Computed properties of Ca2Pd3AgSn4 (P-4m2)

Ca2Pd3AgSn4 was modelled from Ca2Pd3AgGa4 (P-4m2) by replacing Ga by Sn.

We optimised the atoms and lattice with plane-wave r2SCAN in VASP, keeping the symmetry. For comparison we relaxed it with PBEsol (VASP) and the machine-learned potential MACE-MPA-0.

Computing times, on virtual CPUs of a shared Intel Xeon server
Method | k-points | One run
r2SCAN (VASP) | 7×7×3 | not given
r2SCAN (GPAW) | 7×7×3 | 10 min on 8 CPUs
PBEsol (VASP) | 7×7×3 | not given
LAK (VASP) | 7×7×3 | not given
TM (VASP) | 7×7×3 | not given
MACE-MPA-0 | n/a | under 1 s on 1 CPU
One run is the wall time to compute the 10-atom cell from scratch, at fixed geometry with those k-points, plus any analysis of its bands, orbitals and charges, which differs between methods.

The density of states is a broadened average over interpolated bands, and can be 20% or more from the value at the Fermi level itself. A review of the runs doubts the density of states from r2SCAN (VASP), PBEsol (VASP), LAK (VASP) and TM (VASP), as the k-mesh, or the interpolation on it, may be too coarse.

The crystal is tetragonal, P-4m2 (No. 115), with a = 4.541 Å, c = 11.051 Å. Its sites are Ca 2g (0, 1/2, 0.2465); Sn 1c (1/2, 1/2, 1/2), 1d (0, 0, 1/2), 2g (1/2, 0, 0.1337); Pd 1a (0, 0, 0), 2g (1/2, 0, 0.3693); Ag 1b (1/2, 1/2, 0).

At 0 K, MACE-MPA-0 finds no imaginary vibration in a supercell of 40 atoms.

Property | r2SCAN | PBEsol | MACE-MPA-0
Formation energy (eV/atom) | −0.592 | −0.605 | −0.583
Volume per atom (Å³) | 22.79 | 22.25 | 23.42
Bulk modulus (GPa) | n/a | n/a | 66
Density of states at E_F (states/eV per atom) | 0.42 | 0.44 | n/a

It has no band gap in r2SCAN. With 10×10×4 k-points in place of 7×7×3, r2SCAN gives a density of states at E_F of 0.46 states/eV per atom.